Relaxed structures: LaTl5Te4

Films of LaTl5Te4 were cut with (100) or (110) faces. Each has the bulk's composition, and bare surfaces. Indices refer to the conventional cell of the ordered crystal (C2/m). The in-plane lattice was held at the bulk's, and all atoms relaxed.

LaTl5Te4 (C2/m), relaxed in HSE06 (VASP):
{"group": "C2/m", "cell": {"a": 20.979, "b": 4.69, "c": 8.229, "beta": 106.5}, "sites": [["La", "2c", 0, 0, 0.5], ["Te", "4i", 0.0619, 0.5, 0.3207], ["Te", "4i", 0.1358, 0, 0.8163], ["Tl", "2a", 0, 0, 0], ["Tl", "4i", 0.1818, 0.5, 0.1066], ["Tl", "4i", 0.1932, 0.5, 0.6185]]}

The (100) surface of LaTl5Te4 (C2/m), 9.9 Å film, relaxed in HSE06 (VASP):
10
Lattice="4.69 0 0 0 8.232 0 0 0 20.7805" pbc="T T F"
Tl 0 7.081 6.464
Tl 0 2.817 6.754
Te 2.345 0.75 7.721
Te 0 5.26 9.078
Tl 2.345 2.972 10.39
La 2.345 7.088 10.39
Te 0 0.684 11.702
Te 2.345 5.194 13.059
Tl 0 3.127 14.027
Tl 0 7.095 14.317

The (100) surface of LaTl5Te4 (C2/m), 9.9 Å film, relaxed in PBEsol (GPAW):
10
Lattice="4.592 0 0 0 7.8657 0 0 0 20.7805" pbc="T T F"
Tl 0 6.756 6.494
Tl 0 2.759 6.705
Te 2.296 0.757 7.734
Te 0 4.971 9.07
Tl 2.296 2.84 10.39
La 2.296 6.773 10.39
Te 0 0.708 11.711
Te 2.296 4.923 13.046
Tl 0 2.92 14.075
Tl 0 6.789 14.287

The (100) surface of LaTl5Te4 (C2/m), 9.9 Å film, relaxed in r2SCAN (VASP):
10
Lattice="4.6809 0 0 0 8.2063 0 0 0 20.7805" pbc="T T F"
Tl 0 7.065 6.45
Tl 0 2.825 6.731
Te 2.34 0.759 7.717
Te 0 5.232 9.062
Tl 2.34 2.963 10.39
La 2.34 7.066 10.39
Te 0 0.693 11.719
Te 2.34 5.166 13.063
Tl 0 3.1 14.05
Tl 0 7.067 14.331

The (110) surface of LaTl5Te4 (C2/m), 8.9 Å film, relaxed in HSE06 (VASP):
20
Lattice="8.232 0.0012 0 -2.9699 10.3303 0 0 0 21.3699" pbc="T T F"
Tl 5.556 7.315 6.631
Te 3.096 9.463 6.705
Tl 1.535 7.016 7.56
Te 5.695 3.757 7.8
Tl -0.138 1.221 8.109
La 4.26 1.017 8.524
Te -0.732 8.841 8.821
Tl -0.373 4.996 9.858
Tl 3.926 5.276 9.904
Te 2.171 2.687 10.398
Te 6.062 0.497 10.972
Tl 1.337 8.239 11.466
Tl 5.636 8.519 11.512
Te 5.995 4.674 12.549
La 3.972 2.167 12.846
Tl 0.139 1.962 13.261
Te -0.432 9.758 13.57
Tl 3.728 6.498 13.81
Te 2.166 4.051 14.664
Tl -0.294 6.199 14.738

The (110) surface of LaTl5Te4 (C2/m), 8.9 Å film, relaxed in PBEsol (GPAW):
20
Lattice="7.8657 -0.0011 0 -2.8412 10.131 0 0 0 21.3699" pbc="T T F"
Te 2.946 9.303 6.732
Tl 5.258 7.012 6.769
Tl 1.572 6.824 7.69
Te 5.503 3.7 7.9
Tl -0.096 1.19 8.138
La 3.947 1.013 8.502
Te -0.748 8.559 8.883
Tl -0.241 5.005 9.888
Tl 3.721 5.199 9.969
Te 2.01 2.625 10.517
Te 5.855 0.495 10.853
Tl 1.303 8.052 11.401
Tl 5.265 8.246 11.481
Te 5.772 4.692 12.487
La 3.918 2.107 12.868
Tl 0.095 1.932 13.232
Te -0.479 9.551 13.47
Tl 3.452 6.427 13.68
Te 2.078 3.948 14.638
Tl -0.234 6.239 14.601

The (110) surface of LaTl5Te4 (C2/m), 8.9 Å film, relaxed in r2SCAN (VASP):
20
Lattice="8.2063 0.0179 0 -2.9397 10.263 0 0 0 21.3699" pbc="T T F"
Tl 5.602 7.209 6.601
Te 3.115 9.354 6.719
Tl 1.565 6.903 7.571
Te 5.654 3.785 7.8
Tl -0.136 1.159 8.186
La 4.237 1.009 8.502
Te -0.721 8.746 8.824
Tl -0.364 5.002 9.844
Tl 3.906 5.318 9.927
Te 2.164 2.691 10.407
Te 6.05 0.491 10.963
Tl 1.368 8.127 11.443
Tl 5.637 8.443 11.525
Te 5.994 4.699 12.546
La 3.976 2.173 12.868
Tl 0.143 2.005 13.184
Te -0.38 9.659 13.57
Tl 3.709 6.541 13.799
Te 2.158 4.091 14.651
Tl -0.328 6.236 14.769
